PtMoS4 (Imma)

PtMoS4 was built from SnMoS4 (Imma; itself made from SnS2 by substitution) by replacing Sn by Pt.

We optimised the atoms and lattice with plane-wave PBEsol in VASP, keeping the symmetry. For comparison we relaxed it with the machine-learned potential PET-MAD-S 1.6 and SCAN (GPAW).

Computing times, on virtual CPUs of a shared server
Method | k-points | One run
PBEsol (VASP) | 7×7×7 | not given
SCAN (GPAW) | 7×7×7 | 14 min on 8 CPUs
PET-MAD-S 1.6 | n/a | under 1 s on 1 CPU
One run is the wall time to compute the 12-atom cell from scratch, at fixed geometry with those k-points, plus any analysis of its bands, orbitals and charges, which differs between methods.

A machine-learned potential finds that this structure, once disturbed, distorts and gains at least 61 meV per atom. The density of states is a broadened average over interpolated bands, and can be 20% or more from the value at the Fermi level itself. The formation energy's elemental references include the S8 molecule.

The crystal is orthorhombic (Imma). Its primitive cell in extended XYZ format, in Å:
12
Lattice="-3.2279 3.5986 5.0389 3.2279 -3.5986 5.0389 3.2279 3.5986 -5.0389" pbc="T T T"
S 1.656 1.799 0.11
S 3.228 0.027 2.4
S 3.228 3.572 2.4
S 4.8 1.799 0.11
S 1.572 1.799 4.929
S 0 3.572 2.639
S 0 0.027 2.639
S -1.572 1.799 4.929
Mo -1.614 1.799 2.519
Mo 1.614 1.799 2.519
Pt 0 0 5.039
Pt 3.228 0 0

At 0 K, PET-MAD-S 1.6 finds it unstable, with imaginary vibration at the zone centre (down to 203i cm⁻¹).

Formation energy (eV/atom): PBEsol gives −0.390, PET-MAD-S 1.6 gives −0.508
Volume per atom (Å³): PBEsol gives 19.51, PET-MAD-S 1.6 gives 19.53, SCAN gives 19.99
Bulk modulus (GPa): PET-MAD-S 1.6 gives 56
Density of states within 0.4 eV of E_F (states/eV per atom): PBEsol gives 0.56, SCAN gives 0.53

It has no band gap in PBEsol, and the states at the Fermi level are mainly Mo d and S p.